Relaxed structures: Ti2NbPd

In Ti2NbPd, a fraction x of the Pd atoms was replaced by Ni. Every composition used one cell of 12 atoms with 3 of these sites, and the atoms and the lattice relaxed.

Ti2NbPd (Cmmm), relaxed in r2SCAN (our DFT code):
{"group": "Cmmm", "cell": {"a": 4.51, "b": 4.511, "c": 6.446}, "sites": [["Nb", "2b", 0, 0.5, 0], ["Pd", "2c", 0, 0.5, 0.5], ["Ti", "4k", 0, 0, 0.2514]]}

Ti2NbPd (started in Cmmm), relaxed in PBEsol (our DFT code) (doubtful: it relaxed to a cell whose proportions differ from the given one's by over 8%):
{"group": "P4/mmm", "cell": {"a": 3.168, "c": 6.358}, "sites": [["Nb", "1c", 0.5, 0.5, 0], ["Pd", "1d", 0.5, 0.5, 0.5], ["Ti", "2g", 0, 0, 0.2507]]}

Ti2NbPd (Cmmm), relaxed in OFR2 (VASP):
{"group": "Cmmm", "cell": {"a": 4.486, "b": 4.487, "c": 6.402}, "sites": [["Nb", "2b", 0, 0.5, 0], ["Pd", "2c", 0, 0.5, 0.5], ["Ti", "4k", 0, 0, 0.2516]]}

Ti2NbPd (Cmmm), relaxed in r2SCAN+rVV10 (our DFT code):
{"group": "Cmmm", "cell": {"a": 4.496, "b": 4.497, "c": 6.424}, "sites": [["Nb", "2b", 0, 0.5, 0], ["Pd", "2c", 0, 0.5, 0.5], ["Ti", "4k", 0, 0, 0.2518]]}

Ti2NbPd (Cmmm), relaxed in HSEsol (our DFT code):
{"group": "Cmmm", "cell": {"a": 4.455, "b": 4.458, "c": 6.412}, "sites": [["Nb", "2b", 0, 0.5, 0], ["Pd", "2c", 0, 0.5, 0.5], ["Ti", "4k", 0, 0, 0.2506]]}

Ti2NbPd (Cmmm), relaxed in HSE06 (our DFT code):
{"group": "Cmmm", "cell": {"a": 4.492, "b": 4.493, "c": 6.481}, "sites": [["Nb", "2b", 0, 0.5, 0], ["Pd", "2c", 0, 0.5, 0.5], ["Ti", "4k", 0, 0, 0.25]]}

Ti6Nb3NiPd2 (Cmmm), relaxed in OFR2 (VASP):
{"group": "Cmmm", "cell": {"a": 4.455, "b": 13.362, "c": 6.363}, "sites": [["Nb", "2b", 0, 0.5, 0], ["Nb", "4i", 0, 0.1677, 0], ["Ni", "2c", 0, 0.5, 0.5], ["Pd", "4j", 0, 0.1675, 0.5], ["Ti", "4k", 0, 0, 0.2591], ["Ti", "8n", 0, 0.3367, 0.255]]}

Ti6Nb3NiPd2 (Cmmm), relaxed in r2SCAN+rVV10 (our DFT code):
{"group": "Cmmm", "cell": {"a": 4.464, "b": 13.392, "c": 6.385}, "sites": [["Nb", "2b", 0, 0.5, 0], ["Nb", "4i", 0, 0.1678, 0], ["Ni", "2c", 0, 0.5, 0.5], ["Pd", "4j", 0, 0.1673, 0.5], ["Ti", "4k", 0, 0, 0.2595], ["Ti", "8n", 0, 0.3367, 0.2554]]}

Ti6Nb3NiPd2 (Cmmm), relaxed in HSEsol (our DFT code):
{"group": "Cmmm", "cell": {"a": 4.425, "b": 13.275, "c": 6.374}, "sites": [["Nb", "2b", 0, 0.5, 0], ["Nb", "4i", 0, 0.1685, 0], ["Ni", "2c", 0, 0.5, 0.5], ["Pd", "4j", 0, 0.1678, 0.5], ["Ti", "4k", 0, 0, 0.2581], ["Ti", "8n", 0, 0.3371, 0.2543]]}

Ti6Nb3NiPd2 (Cmmm), relaxed in HSE06 (our DFT code):
{"group": "Cmmm", "cell": {"a": 4.46, "b": 13.379, "c": 6.447}, "sites": [["Nb", "2b", 0, 0.5, 0], ["Nb", "4i", 0, 0.1685, 0], ["Ni", "2c", 0, 0.5, 0.5], ["Pd", "4j", 0, 0.1675, 0.5], ["Ti", "4k", 0, 0, 0.2574], ["Ti", "8n", 0, 0.337, 0.2539]]}

Ti6Nb3Ni2Pd (Cmmm), relaxed in PBEsol (our DFT code) (doubtful: it relaxed to a cell whose proportions differ from the given one's by over 8%):
{"group": "Cmmm", "cell": {"a": 4.414, "b": 13.236, "c": 6.276}, "sites": [["Nb", "2a", 0, 0, 0], ["Nb", "4i", 0, 0.3342, 0], ["Ni", "4j", 0, 0.334, 0.5], ["Pd", "2d", 0, 0, 0.5], ["Ti", "4l", 0, 0.5, 0.2565], ["Ti", "8n", 0, 0.1702, 0.2624]]}

Ti6Nb3Ni2Pd (Cmmm), relaxed in HSEsol (our DFT code):
{"group": "Cmmm", "cell": {"a": 4.379, "b": 13.152, "c": 6.358}, "sites": [["Nb", "2b", 0, 0.5, 0], ["Nb", "4i", 0, 0.1652, 0], ["Ni", "4j", 0, 0.1654, 0.5], ["Pd", "2c", 0, 0.5, 0.5], ["Ti", "4k", 0, 0, 0.2574], ["Ti", "8n", 0, 0.3294, 0.2636]]}

Ti2NbNi (Cmmm), relaxed in HSEsol (our DFT code):
{"group": "Cmmm", "cell": {"a": 4.292, "b": 4.295, "c": 6.484}, "sites": [["Nb", "2b", 0, 0.5, 0], ["Ni", "2c", 0, 0.5, 0.5], ["Ti", "4k", 0, 0, 0.2727]]}
